Relaxed structures: Nb4C3

In Nb4C3, every Nb atom was replaced by Al, Zr or Ta. Each began in the structure of Nb4C3, and the atoms and the lattice relaxed within its symmetry.

Nb4C3 (R-3m), relaxed in PBE+D3(BJ) (VASP):
{"group": "R-3m", "cell": {"a": 3.12, "c": 30.377}, "sites": [["C", "3a", 0, 0, 0], ["C", "6c", 0, 0, 0.2472], ["Nb", "6c", 0, 0, 0.1248], ["Nb", "6c", 0, 0, 0.3771]]}

Al4C3 (R-3m), unstable to distortion according to a learned potential, relaxed in PBE+D3(BJ) (VASP):
{"group": "R-3m", "cell": {"a": 3.235, "c": 23.914}, "sites": [["Al", "6c", 0, 0, 0.1288], ["Al", "6c", 0, 0, 0.376], ["C", "3a", 0, 0, 0], ["C", "6c", 0, 0, 0.2237]]}

Zr4C3 (R-3m), relaxed in PBE+D3(BJ) (VASP):
{"group": "R-3m", "cell": {"a": 3.323, "c": 31.973}, "sites": [["C", "3a", 0, 0, 0], ["C", "6c", 0, 0, 0.2473], ["Zr", "6c", 0, 0, 0.1223], ["Zr", "6c", 0, 0, 0.3739]]}

Ta4C3 (R-3m), relaxed in PBE+D3(BJ) (VASP):
{"group": "R-3m", "cell": {"a": 3.114, "c": 30.46}, "sites": [["C", "3a", 0, 0, 0], ["C", "6c", 0, 0, 0.2478], ["Ta", "6c", 0, 0, 0.1252], ["Ta", "6c", 0, 0, 0.3772]]}

Zr4C3 (R-3m), held on the lattice of Nb4C3, relaxed in PBE+D3(BJ) (VASP):
{"group": "R-3m", "cell": {"a": 3.119, "c": 30.39}, "sites": [["C", "3a", 0, 0, 0], ["C", "6c", 0, 0, 0.2459], ["Zr", "6c", 0, 0, 0.1265], ["Zr", "6c", 0, 0, 0.3754]]}
